Relaxed structures: HfTe5

Biaxial strain was applied to a sheet of HfTe5 in its plane. Positive strain is tensile. Only the atoms relaxed in the strained cells.

A sheet of HfTe5, relaxed in r2SCAN (VASP):
12
Lattice="13.7787 0 0 0 4.0335 0 0 0 18.2052" pbc="T T F"
Te 2.07 0 6.421
Te 4.819 0 6.421
Te 10.334 2.017 7.924
Hf 3.445 2.017 8.087
Te 7.807 0 8.556
Te 12.861 0 8.556
Te 0.918 2.017 9.649
Te 5.972 2.017 9.649
Hf 10.334 0 10.118
Te 3.445 0 10.282
Te 8.959 2.017 11.784
Te 11.709 2.017 11.784

A sheet of HfTe5, -1.5% biaxial strain in its plane, relaxed in r2SCAN (VASP):
12
Lattice="13.5727 0 0 0 3.9736 0 0 0 18.2052" pbc="T T F"
Te 2.014 0 6.43
Te 4.772 0 6.43
Te 10.18 1.987 7.88
Hf 3.393 1.987 8.101
Te 7.7 0 8.518
Te 12.659 0 8.518
Te 0.914 1.987 9.688
Te 5.873 1.987 9.688
Hf 10.18 0 10.104
Te 3.393 0 10.325
Te 8.801 1.987 11.775
Te 11.558 1.987 11.775

A sheet of HfTe5, -1.5% biaxial strain in its plane, relaxed in PBE (GPAW):
12
Lattice="13.5327 0 0 0 3.9751 0 0 0 18.2052" pbc="T T F"
Te 1.995 0 6.428
Te 4.771 0 6.428
Te 10.15 1.988 7.863
Hf 3.383 1.988 8.101
Te 7.669 0 8.516
Te 12.63 0 8.516
Te 0.903 1.988 9.689
Te 5.864 1.988 9.689
Hf 10.15 0 10.104
Te 3.383 0 10.342
Te 8.762 1.988 11.777
Te 11.538 1.988 11.777

A sheet of HfTe5, +1.5% biaxial strain in its plane, relaxed in r2SCAN (VASP):
12
Lattice="13.9861 0 0 0 4.0946 0 0 0 18.2052" pbc="T T F"
Te 2.124 0 6.426
Te 4.869 0 6.426
Te 10.49 2.047 7.956
Hf 3.497 2.047 8.081
Te 7.921 0 8.578
Te 13.058 0 8.578
Te 0.928 2.047 9.627
Te 6.065 2.047 9.627
Hf 10.49 0 10.124
Te 3.497 0 10.249
Te 9.117 2.047 11.779
Te 11.862 2.047 11.779

A sheet of HfTe5, +1.5% biaxial strain in its plane, relaxed in PBE (GPAW):
12
Lattice="13.9449 0 0 0 4.0961 0 0 0 18.2052" pbc="T T F"
Te 2.103 0 6.435
Te 4.869 0 6.435
Te 10.459 2.048 7.932
Hf 3.486 2.048 8.084
Te 7.902 0 8.565
Te 13.015 0 8.565
Te 0.93 2.048 9.641
Te 6.043 2.048 9.641
Hf 10.459 0 10.121
Te 3.486 0 10.273
Te 9.076 2.048 11.77
Te 11.842 2.048 11.77

A sheet of HfTe5, +3% biaxial strain in its plane, relaxed in r2SCAN (VASP):
12
Lattice="14.1927 0 0 0 4.1551 0 0 0 18.2052" pbc="T T F"
Te 2.177 0 6.429
Te 4.919 0 6.429
Te 10.645 2.078 7.987
Hf 3.548 2.078 8.074
Te 8.034 0 8.599
Te 13.256 0 8.599
Te 0.937 2.078 9.606
Te 6.159 2.078 9.606
Hf 10.645 0 10.131
Te 3.548 0 10.218
Te 9.274 2.078 11.776
Te 12.015 2.078 11.776

A sheet of HfTe5, +3% biaxial strain in its plane, relaxed in PBE (GPAW):
12
Lattice="14.151 0 0 0 4.1567 0 0 0 18.2052" pbc="T T F"
Te 2.157 0 6.437
Te 4.918 0 6.437
Te 10.613 2.078 7.964
Hf 3.538 2.078 8.075
Te 8.018 0 8.588
Te 13.209 0 8.588
Te 0.942 2.078 9.617
Te 6.133 2.078 9.617
Hf 10.613 0 10.13
Te 3.538 0 10.241
Te 9.233 2.078 11.768
Te 11.994 2.078 11.768
